Crystal record: LaCuSb (I41md)

LaCuSb was modelled from LaPtSb (I41md) by replacing Pt by Cu.

Method
We optimised the atoms and lattice with plane-wave r2SCAN in our DFT code, keeping the symmetry. For comparison we relaxed it with PBEsol (our DFT code).

Computing times, on virtual CPUs of a shared AMD EPYC server
Method | k-points | One run
r2SCAN (our DFT code) | 9×9×9 | 91 s on 1 CPU
PBEsol (our DFT code) | 9×9×9 | 58 s on 1 CPU
r2SCAN+rVV10+SOC (our DFT code) | 9×9×9 | 2.5 min on 4 CPUs
MS-PBEl (VASP) | 9×9×9 | not given
HSE06 (our DFT code) | 7×7×7 | 61 s on 8 CPUs
HISS (our DFT code) | 7×7×7 | 63 s on 8 CPUs
One run is the wall time to compute the 6-atom cell from scratch, at fixed geometry with those k-points, plus any analysis of its bands, orbitals and charges, which differs between methods.

The plasma energy is the unscreened one, from the bands' slopes on the Fermi surface, which was sampled on a fine grid of its own, and not on the k-mesh. It is not the plasmon's energy, which is shifted by transitions between bands. Among metals that have been measured, Drude fits to optical data mostly come within 10% of such values for simple and noble metals. They are up to about 40% lower for transition metals and their compounds, and lower still for strongly correlated ones. The mean over directions is a root mean square. The product ρλ of resistivity and mean free path follows from the Fermi surface alone, which was sampled on a fine grid of its own, and not on the k-mesh. It assumes one mean free path λ for all electrons, and gives neither ρ nor λ by itself. The smaller it is, the less resistivity a thin film's or wire's surfaces add. As a guide to real films it is rough: among metals that have been measured, fits to resistivity against thickness match it for some, and are larger for most, at times tenfold. The mean over directions is a harmonic one, and can be far from the value in any one direction: here the values in the basal plane and along c differ by a factor of up to 1.7.

Structure
The crystal is tetragonal (I41md). Its primitive cell in extended XYZ format, in Å:
6
Lattice="0 -4.4123 0 -4.4123 0 0 2.2061 -2.2061 -7.6632" pbc="T T T"
Sb 0 -4.412 -6.34
Sb 0 -2.206 -2.508
La -2.206 -2.206 -7.619
La -2.206 -4.412 -3.788
Cu -2.206 -2.206 -1.222
Cu 0 -2.206 -5.053

Properties
Formation energy (eV/atom): r2SCAN gives −0.904, PBEsol gives −0.792
Volume per atom (Å³): r2SCAN gives 24.86, PBEsol gives 23.93
Drude plasma energy (mean over directions), in eV: r2SCAN gives 2.73, PBEsol gives 2.76
Resistivity times mean free path, ρλ (mean over directions), in 10⁻¹⁶ Ω m²: r2SCAN gives 22.5, PBEsol gives 20.9

It has no band gap in r2SCAN, and the states at the Fermi level are mainly La d. It has none in HSE06 or HISS either.

Stability
At 0 K, the machine-learned potential MACE-MPA-0 finds no imaginary vibration in a supercell of 24 atoms.